Relaxed structures: La4N2O3

In La4N2O3, a fraction x of the La atoms was replaced by Sc. Every composition used one cell of 9 atoms with 4 of these sites, and the atoms and the lattice relaxed.

La3ScN2O3 (Cm), unstable to distortion according to a learned potential, relaxed in PBEsol (VASP):
{"group": "Cm", "cell": {"a": 12.043, "b": 3.524, "c": 8.806, "beta": 123.77}, "sites": [["La", "2a", 0.0804, 0.5, 0.8649], ["La", "2a", 0.2453, 0, 0.3369], ["La", "2a", 0.4212, 0, 0.1127], ["N", "2a", 0.1366, 0.5, 0.3819], ["N", "2a", 0.3516, 0, 0.656], ["O", "2a", 0.0198, 0, 0.0231], ["O", "2a", 0.1864, 0, 0.8016], ["O", "2a", 0.303, 0.5, 0.1618], ["Sc", "2a", 0.2558, 0.5, 0.6612]]}

La3ScN2O3 (Cm), unstable to distortion according to a learned potential, relaxed in r2SCAN (VASP):
{"group": "Cm", "cell": {"a": 12.115, "b": 3.547, "c": 8.887, "beta": 123.54}, "sites": [["La", "2a", 0.0799, 0.5, 0.8639], ["La", "2a", 0.2448, 0, 0.337], ["La", "2a", 0.4217, 0, 0.1151], ["N", "2a", 0.1356, 0.5, 0.3829], ["N", "2a", 0.3533, 0, 0.6546], ["O", "2a", 0.0181, 0, 0.0215], ["O", "2a", 0.1878, 0, 0.8014], ["O", "2a", 0.3026, 0.5, 0.163], ["Sc", "2a", 0.2564, 0.5, 0.6605]]}

La2Sc2N2O3 (Cm), relaxed in PBEsol (VASP):
{"group": "Cm", "cell": {"a": 11.277, "b": 3.326, "c": 8.857, "beta": 123.36}, "sites": [["La", "2a", 0.0834, 0.5, 0.8781], ["La", "2a", 0.2544, 0, 0.3397], ["N", "2a", 0.1197, 0.5, 0.3687], ["N", "2a", 0.3516, 0, 0.6443], ["O", "2a", 0.0054, 0, 0.0288], ["O", "2a", 0.1867, 0, 0.7935], ["O", "2a", 0.3217, 0.5, 0.1637], ["Sc", "2a", 0.2438, 0.5, 0.6548], ["Sc", "2a", 0.4332, 0, 0.1284]]}

La2Sc2N2O3 (Cm), relaxed in r2SCAN (VASP):
{"group": "Cm", "cell": {"a": 11.354, "b": 3.349, "c": 8.923, "beta": 123.17}, "sites": [["La", "2a", 0.0828, 0.5, 0.8772], ["La", "2a", 0.2543, 0, 0.3402], ["N", "2a", 0.119, 0.5, 0.3692], ["N", "2a", 0.3528, 0, 0.6442], ["O", "2a", 0.0053, 0, 0.0292], ["O", "2a", 0.1871, 0, 0.7931], ["O", "2a", 0.3212, 0.5, 0.163], ["Sc", "2a", 0.2438, 0.5, 0.6542], ["Sc", "2a", 0.4336, 0, 0.1297]]}

LaSc3N2O3 (Cm), relaxed in PBEsol (VASP):
{"group": "Cm", "cell": {"a": 11.232, "b": 3.256, "c": 8.065, "beta": 122.21}, "sites": [["La", "2a", 0.0836, 0.5, 0.8706], ["N", "2a", 0.1248, 0.5, 0.3643], ["N", "2a", 0.3597, 0, 0.6166], ["O", "2a", 0.216, 0, 0.8206], ["O", "2a", 0.3141, 0.5, 0.192], ["O", "2a", 0.4871, 0.5, 0.0069], ["Sc", "2a", 0.2232, 0, 0.3232], ["Sc", "2a", 0.2689, 0.5, 0.6682], ["Sc", "2a", 0.4226, 0, 0.1376]]}

LaSc3N2O3 (Cm), relaxed in r2SCAN (VASP):
{"group": "Cm", "cell": {"a": 11.303, "b": 3.28, "c": 8.111, "beta": 122.1}, "sites": [["La", "2a", 0.0831, 0.5, 0.8679], ["N", "2a", 0.1238, 0.5, 0.3655], ["N", "2a", 0.3605, 0, 0.6158], ["O", "2a", 0.2176, 0, 0.8215], ["O", "2a", 0.3126, 0.5, 0.1914], ["O", "2a", 0.4885, 0.5, 0.0087], ["Sc", "2a", 0.2218, 0, 0.3227], ["Sc", "2a", 0.2695, 0.5, 0.668], ["Sc", "2a", 0.4226, 0, 0.1383]]}

Sc4N2O3 (C2/m), relaxed in PBEsol (VASP):
{"group": "C2/m", "cell": {"a": 10.336, "b": 3.14, "c": 8.011, "beta": 122.02}, "sites": [["N", "4i", 0.1234, 0.5, 0.3669], ["O", "2a", 0, 0, 0], ["O", "4i", 0.1951, 0, 0.8228], ["Sc", "4i", 0.0824, 0.5, 0.8792], ["Sc", "4i", 0.2363, 0, 0.3302]]}

Sc4N2O3 (C2/m), relaxed in r2SCAN (VASP):
{"group": "C2/m", "cell": {"a": 10.407, "b": 3.162, "c": 8.059, "beta": 121.99}, "sites": [["N", "4i", 0.1228, 0.5, 0.3667], ["O", "2a", 0, 0, 0], ["O", "4i", 0.1961, 0, 0.8235], ["Sc", "4i", 0.0823, 0.5, 0.8786], ["Sc", "4i", 0.236, 0, 0.3304]]}
